Relaxed structures: Na2TaNbO6

Biaxial strain was applied to Na2TaNbO6 in the (0001) plane. Positive strain is tensile. The atoms and the rest of the lattice relaxed, so that the only stress is the imposed one.

Na2TaNbO6 (R3), -1% biaxial strain in the (0001) plane, relaxed in r2SCAN (VASP):
{"group": "R3", "cell": {"a": 5.426, "c": 13.8}, "sites": [["Na", "3a", 0, 0, 0.2617], ["Na", "3a", 0, 0, 0.7615], ["Nb", "3a", 0, 0, 0.4994], ["O", "9b", 0.0957, 0.3382, 0.0703], ["O", "9b", 0.0967, 0.759, 0.5703], ["Ta", "3a", 0, 0, 0.9991]]}

Na2TaNbO6 (R3), -1% biaxial strain in the (0001) plane, relaxed in PBE (GPAW):
{"group": "R3", "cell": {"a": 5.483, "c": 13.922}, "sites": [["Na", "3a", 0, 0, 0.2403], ["Na", "3a", 0, 0, 0.7393], ["Nb", "3a", 0, 0, 0.4998], ["O", "9b", 0.0025, 0.5669, 0.7629], ["O", "9b", 0.0043, 0.4346, 0.2627], ["Ta", "3a", 0, 0, 0.0003]]}

Na2TaNbO6 (R3), +1% biaxial strain in the (0001) plane, relaxed in r2SCAN (VASP):
{"group": "R3", "cell": {"a": 5.536, "c": 13.593}, "sites": [["Na", "3a", 0, 0, 0.2579], ["Na", "3a", 0, 0, 0.7565], ["Nb", "3a", 0, 0, 0.5], ["O", "9b", 0.1033, 0.3361, 0.0716], ["O", "9b", 0.1042, 0.7684, 0.5716], ["Ta", "3a", 0, 0, 0.9996]]}

Na2TaNbO6 (R3), +1% biaxial strain in the (0001) plane, relaxed in PBE (GPAW):
{"group": "R3", "cell": {"a": 5.594, "c": 13.739}, "sites": [["Na", "3a", 0, 0, 0.243], ["Na", "3a", 0, 0, 0.7417], ["Nb", "3a", 0, 0, 0.4992], ["O", "9b", 0.0008, 0.5562, 0.7622], ["O", "9b", 0.0025, 0.4437, 0.262], ["Ta", "3a", 0, 0, 0.9998]]}

Na2TaNbO6 (R3), +2% biaxial strain in the (0001) plane, relaxed in r2SCAN (VASP) (doubtful):
{"group": "R3", "cell": {"a": 5.591, "c": 13.513}, "sites": [["Na", "3a", 0, 0, 0.2443], ["Na", "3a", 0, 0, 0.7435], ["Nb", "3a", 0, 0, 0.4997], ["O", "9b", 0.0017, 0.5593, 0.7615], ["O", "9b", 0.0019, 0.4413, 0.2614], ["Ta", "3a", 0, 0, 0.0001]]}

Na2TaNbO6 (R3), +2% biaxial strain in the (0001) plane, relaxed in PBE (GPAW):
{"group": "R3", "cell": {"a": 5.649, "c": 13.663}, "sites": [["Na", "3a", 0, 0, 0.2438], ["Na", "3a", 0, 0, 0.7423], ["Nb", "3a", 0, 0, 0.4988], ["O", "9b", 0.0001, 0.5495, 0.7621], ["O", "9b", 0.0017, 0.4496, 0.2619], ["Ta", "3a", 0, 0, 0.9995]]}

Na2TaNbO6 (R3), +2% biaxial strain in the (0001) plane, other dimensions held, relaxed in r2SCAN (VASP):
{"group": "R3", "cell": {"a": 5.591, "c": 13.698}, "sites": [["Na", "3a", 0, 0, 0.2414], ["Na", "3a", 0, 0, 0.7408], ["Nb", "3a", 0, 0, 0.4993], ["O", "9b", 0.0018, 0.5567, 0.7625], ["O", "9b", 0.002, 0.4439, 0.2625], ["Ta", "3a", 0, 0, 0.9997]]}

Na2TaNbO6 (R3), +2% biaxial strain in the (0001) plane, other dimensions held, relaxed in PBE (GPAW):
{"group": "R3", "cell": {"a": 5.649, "c": 13.825}, "sites": [["Na", "3a", 0, 0, 0.2419], ["Na", "3a", 0, 0, 0.7402], ["Nb", "3a", 0, 0, 0.4984], ["O", "9b", 0.0017, 0.4521, 0.2627], ["O", "9b", 0.1198, 0.7865, 0.0962], ["Ta", "3a", 0, 0, 0.9992]]}
